Relaxed structures: Zr3SnO8

In Zr3SnO8, every Zr atom was replaced by Ti or Hf. Each began in the structure of Zr3SnO8, and the atoms and the lattice relaxed within its symmetry.

Zr3SnO8 (P-43m), relaxed in HSE06 (our DFT code):
{"group": "P-43m", "cell": {"a": 5.11}, "sites": [["O", "4e", 0.2219, 0.2219, 0.2219], ["O", "4e", 0.289, 0.289, 0.711], ["Sn", "1a", 0, 0, 0], ["Zr", "3c", 0, 0.5, 0.5]]}

Zr3SnO8 (P-43m), relaxed in r2SCAN-L (VASP):
{"group": "P-43m", "cell": {"a": 5.138}, "sites": [["O", "4e", 0.2228, 0.2228, 0.2228], ["O", "4e", 0.2886, 0.2886, 0.7114], ["Sn", "1a", 0, 0, 0], ["Zr", "3c", 0, 0.5, 0.5]]}

Zr3SnO8 (P-43m), relaxed in revTPSS (VASP):
{"group": "P-43m", "cell": {"a": 5.145}, "sites": [["O", "4e", 0.2247, 0.2247, 0.2247], ["O", "4e", 0.2871, 0.2871, 0.7129], ["Sn", "1a", 0, 0, 0], ["Zr", "3c", 0, 0.5, 0.5]]}

Zr3SnO8 (P-43m), relaxed in HSE12s+SOC (our DFT code):
{"group": "P-43m", "cell": {"a": 5.09}, "sites": [["O", "4e", 0.2216, 0.2216, 0.2216], ["O", "4e", 0.2886, 0.2886, 0.7114], ["Sn", "1a", 0, 0, 0], ["Zr", "3c", 0, 0.5, 0.5]]}

Ti3SnO8 (P-43m), unstable to distortion according to a learned potential, relaxed in HSE06 (our DFT code):
{"group": "P-43m", "cell": {"a": 4.871}, "sites": [["O", "4e", 0.2301, 0.2301, 0.2301], ["O", "4e", 0.2893, 0.2893, 0.7107], ["Sn", "1a", 0, 0, 0], ["Ti", "3c", 0, 0.5, 0.5]]}

Ti3SnO8 (P-43m), unstable to distortion according to a learned potential, relaxed in PBEsol (our DFT code):
{"group": "P-43m", "cell": {"a": 4.881}, "sites": [["O", "4e", 0.2311, 0.2311, 0.2311], ["O", "4e", 0.2893, 0.2893, 0.7107], ["Sn", "1a", 0, 0, 0], ["Ti", "3c", 0, 0.5, 0.5]]}

Ti3SnO8 (P-43m), unstable to distortion according to a learned potential, relaxed in r2SCAN (our DFT code):
{"group": "P-43m", "cell": {"a": 4.892}, "sites": [["O", "4e", 0.2301, 0.2301, 0.2301], ["O", "4e", 0.2889, 0.2889, 0.7111], ["Sn", "1a", 0, 0, 0], ["Ti", "3c", 0, 0.5, 0.5]]}

Ti3SnO8 (P-43m), unstable to distortion according to a learned potential, relaxed in r2SCAN-L (VASP):
{"group": "P-43m", "cell": {"a": 4.906}, "sites": [["O", "4e", 0.2308, 0.2308, 0.2308], ["O", "4e", 0.2884, 0.2884, 0.7116], ["Sn", "1a", 0, 0, 0], ["Ti", "3c", 0, 0.5, 0.5]]}

Ti3SnO8 (P-43m), unstable to distortion according to a learned potential, relaxed in revTPSS (VASP):
{"group": "P-43m", "cell": {"a": 4.923}, "sites": [["O", "4e", 0.2324, 0.2324, 0.2324], ["O", "4e", 0.2871, 0.2871, 0.7129], ["Sn", "1a", 0, 0, 0], ["Ti", "3c", 0, 0.5, 0.5]]}

Ti3SnO8 (P-43m), unstable to distortion according to a learned potential, relaxed in HSE12s+SOC (our DFT code):
{"group": "P-43m", "cell": {"a": 4.846}, "sites": [["O", "4e", 0.23, 0.23, 0.23], ["O", "4e", 0.2889, 0.2889, 0.7111], ["Sn", "1a", 0, 0, 0], ["Ti", "3c", 0, 0.5, 0.5]]}

Hf3SnO8 (P-43m), relaxed in HSE06 (our DFT code) (doubtful: two programs disagree under PBEsol):
{"group": "P-43m", "cell": {"a": 5.095}, "sites": [["Hf", "3c", 0, 0.5, 0.5], ["O", "4e", 0.2227, 0.2227, 0.2227], ["O", "4e", 0.2884, 0.2884, 0.7116], ["Sn", "1a", 0, 0, 0]]}

Hf3SnO8 (P-43m), relaxed in HSE12s+SOC (our DFT code):
{"group": "P-43m", "cell": {"a": 5.075}, "sites": [["Hf", "3c", 0, 0.5, 0.5], ["O", "4e", 0.2223, 0.2223, 0.2223], ["O", "4e", 0.2881, 0.2881, 0.7119], ["Sn", "1a", 0, 0, 0]]}

Ti3SnO8 (P-43m), held on the lattice of Zr3SnO8, relaxed in HSE06 (our DFT code):
{"group": "P-43m", "cell": {"a": 5.11}, "sites": [["O", "4e", 0.2252, 0.2252, 0.2252], ["O", "4e", 0.2953, 0.2953, 0.7047], ["Sn", "1a", 0, 0, 0], ["Ti", "3c", 0, 0.5, 0.5]]}

Ti3SnO8 (P-43m), held on the lattice of Zr3SnO8, relaxed in PBEsol (our DFT code):
{"group": "P-43m", "cell": {"a": 5.109}, "sites": [["O", "4e", 0.227, 0.227, 0.227], ["O", "4e", 0.2945, 0.2945, 0.7055], ["Sn", "1a", 0, 0, 0], ["Ti", "3c", 0, 0.5, 0.5]]}

Ti3SnO8 (P-43m), held on the lattice of Zr3SnO8, relaxed in r2SCAN (our DFT code):
{"group": "P-43m", "cell": {"a": 5.128}, "sites": [["O", "4e", 0.2254, 0.2254, 0.2254], ["O", "4e", 0.2947, 0.2947, 0.7053], ["Sn", "1a", 0, 0, 0], ["Ti", "3c", 0, 0.5, 0.5]]}

Ti3SnO8 (P-43m), held on the lattice of Zr3SnO8, relaxed in r2SCAN-L (VASP):
{"group": "P-43m", "cell": {"a": 5.138}, "sites": [["O", "4e", 0.2264, 0.2264, 0.2264], ["O", "4e", 0.2941, 0.2941, 0.7059], ["Sn", "1a", 0, 0, 0], ["Ti", "3c", 0, 0.5, 0.5]]}

Ti3SnO8 (P-43m), held on the lattice of Zr3SnO8, relaxed in revTPSS (VASP):
{"group": "P-43m", "cell": {"a": 5.145}, "sites": [["O", "4e", 0.2283, 0.2283, 0.2283], ["O", "4e", 0.2928, 0.2928, 0.7072], ["Sn", "1a", 0, 0, 0], ["Ti", "3c", 0, 0.5, 0.5]]}

Ti3SnO8 (P-43m), held on the lattice of Zr3SnO8, relaxed in HSE12s+SOC (our DFT code):
{"group": "P-43m", "cell": {"a": 5.09}, "sites": [["O", "4e", 0.2248, 0.2248, 0.2248], ["O", "4e", 0.2953, 0.2953, 0.7047], ["Sn", "1a", 0, 0, 0], ["Ti", "3c", 0, 0.5, 0.5]]}
